Relaxed structures: Ni3Sn

In Ni3Sn, one Sn atom in 6 was replaced by Be, Y or Lu. All runs used one cell of 24 atoms, in which the atoms and the lattice relaxed.

Ni3Sn (P63/mmc), relaxed in vdW-DF3-opt2 (Quantum ESPRESSO):
{"group": "P6_3/mmc", "cell": {"a": 5.241, "c": 4.197}, "sites": [["Ni", "6h", 0.1593, 0.3187, 0.25], ["Sn", "2d", "1/3", "2/3", 0.75]]}

Ni3Sn (P63/mmc), relaxed in r2SCAN+SOC (our DFT code):
{"group": "P6_3/mmc", "cell": {"a": 5.246, "c": 4.208}, "sites": [["Ni", "6h", 0.1594, 0.3189, 0.25], ["Sn", "2d", "1/3", "2/3", 0.75]]}

Ni3Sn (P63/mmc), relaxed in optB88-vdW (CP2K):
{"group": "P6_3/mmc", "cell": {"a": 5.37, "c": 4.266}, "sites": [["Ni", "6h", 0.1575, 0.315, 0.75], ["Sn", "2c", "1/3", "2/3", 0.25]]}

Be substituting for Sn in Ni3Sn (P63/mmc), 1 in 6, relaxed in r2SCAN (our DFT code):
{"group": "R32", "cell": {"a": 8.983, "c": 12.488}, "sites": [["Be", "3a", 0, 0, 0], ["Ni", "9d", 0, 0.512, 0], ["Ni", "9e", 0, 0.8233, 0.5], ["Ni", "18f", 0.0013, 0.8332, 0.8377], ["Ni", "18f", 0.0116, 0.5113, 0.6664], ["Sn", "6c", 0, 0, 0.3334], ["Sn", "9e", 0, 0.3332, 0.5]]}

Be substituting for Sn in Ni3Sn (P63/mmc), 1 in 6, relaxed in PBEsol (our DFT code):
{"group": "R32", "cell": {"a": 8.959, "c": 12.45}, "sites": [["Be", "3a", 0, 0, 0], ["Ni", "9d", 0, 0.5119, 0], ["Ni", "9e", 0, 0.8233, 0.5], ["Ni", "18f", 0.0013, 0.8333, 0.8377], ["Ni", "18f", 0.0113, 0.5112, 0.6664], ["Sn", "6c", 0, 0, 0.3335], ["Sn", "9e", 0, 0.3332, 0.5]]}

Be substituting for Sn in Ni3Sn (P63/mmc), 1 in 6, relaxed in r2SCAN+SOC (our DFT code):
{"group": "R32", "cell": {"a": 8.983, "c": 12.489}, "sites": [["Be", "3b", 0, 0, 0.5], ["Ni", "9d", 0, 0.8234, 0], ["Ni", "9e", 0, 0.512, 0.5], ["Ni", "18f", 0.0013, 0.8333, 0.3377], ["Ni", "18f", 0.0115, 0.5113, 0.1664], ["Sn", "6c", 0, 0, 0.1666], ["Sn", "9d", 0, 0.3332, 0]]}

Be substituting for Sn in Ni3Sn (P63/mmc), 1 in 6, relaxed in HSE06 (our DFT code):
{"group": "R32", "cell": {"a": 8.97, "c": 12.479}, "sites": [["Be", "3b", 0, 0, 0.5], ["Ni", "9d", 0, 0.8255, 0], ["Ni", "9e", 0, 0.5096, 0.5], ["Ni", "18f", 0.001, 0.8336, 0.3373], ["Ni", "18f", 0.0108, 0.51, 0.1664], ["Sn", "6c", 0, 0, 0.1669], ["Sn", "9d", 0, 0.3338, 0]]}

Y substituting for Sn in Ni3Sn (P63/mmc), 1 in 6, relaxed in r2SCAN (our DFT code):
{"group": "R32", "cell": {"a": 9.166, "c": 12.649}, "sites": [["Ni", "9d", 0, 0.5022, 0], ["Ni", "9e", 0, 0.8318, 0.5], ["Ni", "18f", 0.0043, 0.8197, 0.17], ["Ni", "18f", 0.0068, 0.5146, 0.3314], ["Sn", "6c", 0, 0, 0.3308], ["Sn", "9e", 0, 0.3391, 0.5], ["Y", "3a", 0, 0, 0]]}

Y substituting for Sn in Ni3Sn (P63/mmc), 1 in 6, relaxed in PBEsol (our DFT code):
{"group": "R32", "cell": {"a": 9.133, "c": 12.604}, "sites": [["Ni", "9d", 0, 0.8314, 0], ["Ni", "9e", 0, 0.5026, 0.5], ["Ni", "18f", 0.004, 0.8204, 0.6696], ["Ni", "18f", 0.0061, 0.5138, 0.8316], ["Sn", "6c", 0, 0, 0.1691], ["Sn", "9d", 0, 0.3386, 0], ["Y", "3b", 0, 0, 0.5]]}

Y substituting for Sn in Ni3Sn (P63/mmc), 1 in 6, relaxed in vdW-DF3-opt2 (Quantum ESPRESSO):
{"group": "R32", "cell": {"a": 9.155, "c": 12.618}, "sites": [["Ni", "9d", 0, 0.8318, 0], ["Ni", "9e", 0, 0.5023, 0.5], ["Ni", "18f", 0.0043, 0.82, 0.6698], ["Ni", "18f", 0.0066, 0.5144, 0.8314], ["Sn", "6c", 0, 0, 0.1692], ["Sn", "9d", 0, 0.3389, 0], ["Y", "3b", 0, 0, 0.5]]}

Y substituting for Sn in Ni3Sn (P63/mmc), 1 in 6, relaxed in r2SCAN+SOC (our DFT code):
{"group": "R32", "cell": {"a": 9.166, "c": 12.65}, "sites": [["Ni", "9d", 0, 0.8318, 0], ["Ni", "9e", 0, 0.5021, 0.5], ["Ni", "18f", 0.0043, 0.8198, 0.67], ["Ni", "18f", 0.0068, 0.5146, 0.8314], ["Sn", "6c", 0, 0, 0.1692], ["Sn", "9d", 0, 0.3391, 0], ["Y", "3b", 0, 0, 0.5]]}

Y substituting for Sn in Ni3Sn (P63/mmc), 1 in 6, relaxed in HSE06 (our DFT code):
{"group": "R32", "cell": {"a": 9.134, "c": 12.675}, "sites": [["Ni", "9d", 0, 0.8318, 0], ["Ni", "9e", 0, 0.501, 0.5], ["Ni", "18f", 0.0035, 0.8224, 0.6701], ["Ni", "18f", 0.0068, 0.5123, 0.8317], ["Sn", "6c", 0, 0, 0.1682], ["Sn", "9d", 0, 0.3381, 0], ["Y", "3b", 0, 0, 0.5]]}

Lu substituting for Sn in Ni3Sn (P63/mmc), 1 in 6, relaxed in r2SCAN (our DFT code):
{"group": "R32", "cell": {"a": 9.135, "c": 12.627}, "sites": [["Lu", "3b", 0, 0, 0.5], ["Ni", "9d", 0, 0.8304, 0], ["Ni", "9e", 0, 0.5039, 0.5], ["Ni", "18f", 0.0031, 0.8216, 0.6688], ["Ni", "18f", 0.0042, 0.5122, 0.832], ["Sn", "6c", 0, 0, 0.1687], ["Sn", "9d", 0, 0.3379, 0]]}

Lu substituting for Sn in Ni3Sn (P63/mmc), 1 in 6, relaxed in PBEsol (our DFT code):
{"group": "R32", "cell": {"a": 9.105, "c": 12.586}, "sites": [["Lu", "3a", 0, 0, 0], ["Ni", "9d", 0, 0.5041, 0], ["Ni", "9e", 0, 0.8302, 0.5], ["Ni", "18f", 0.0029, 0.822, 0.1686], ["Ni", "18f", 0.0038, 0.5118, 0.3321], ["Sn", "6c", 0, 0, 0.3313], ["Sn", "9e", 0, 0.3376, 0.5]]}

Lu substituting for Sn in Ni3Sn (P63/mmc), 1 in 6, relaxed in r2SCAN+SOC (our DFT code):
{"group": "R32", "cell": {"a": 9.133, "c": 12.628}, "sites": [["Lu", "3a", 0, 0, 0], ["Ni", "9d", 0, 0.504, 0], ["Ni", "9e", 0, 0.8303, 0.5], ["Ni", "18f", 0.0031, 0.8218, 0.1687], ["Ni", "18f", 0.0041, 0.5121, 0.332], ["Sn", "6c", 0, 0, 0.3313], ["Sn", "9e", 0, 0.3378, 0.5]]}

Lu substituting for Sn in Ni3Sn (P63/mmc), 1 in 6, relaxed in HSE06 (our DFT code):
{"group": "R32", "cell": {"a": 9.115, "c": 12.652}, "sites": [["Lu", "3b", 0, 0, 0.5], ["Ni", "9d", 0, 0.8311, 0], ["Ni", "9e", 0, 0.5022, 0.5], ["Ni", "18f", 0.0029, 0.8235, 0.6691], ["Ni", "18f", 0.0051, 0.5109, 0.8321], ["Sn", "6c", 0, 0, 0.1681], ["Sn", "9d", 0, 0.3374, 0]]}

Lu substituting for Sn in Ni3Sn (P63/mmc), 1 in 6, relaxed in optB88-vdW (CP2K):
{"group": "R32", "cell": {"a": 9.333, "c": 12.783}, "sites": [["Lu", "3b", 0, 0, 0.5], ["Ni", "9d", 0, 0.8293, 0], ["Ni", "9e", 0, 0.5061, 0.5], ["Ni", "18f", 0.003, 0.5136, 0.8323], ["Ni", "18f", 0.0039, 0.8206, 0.6671], ["Sn", "6c", 0, 0, 0.1696], ["Sn", "9d", 0, 0.338, 0]]}
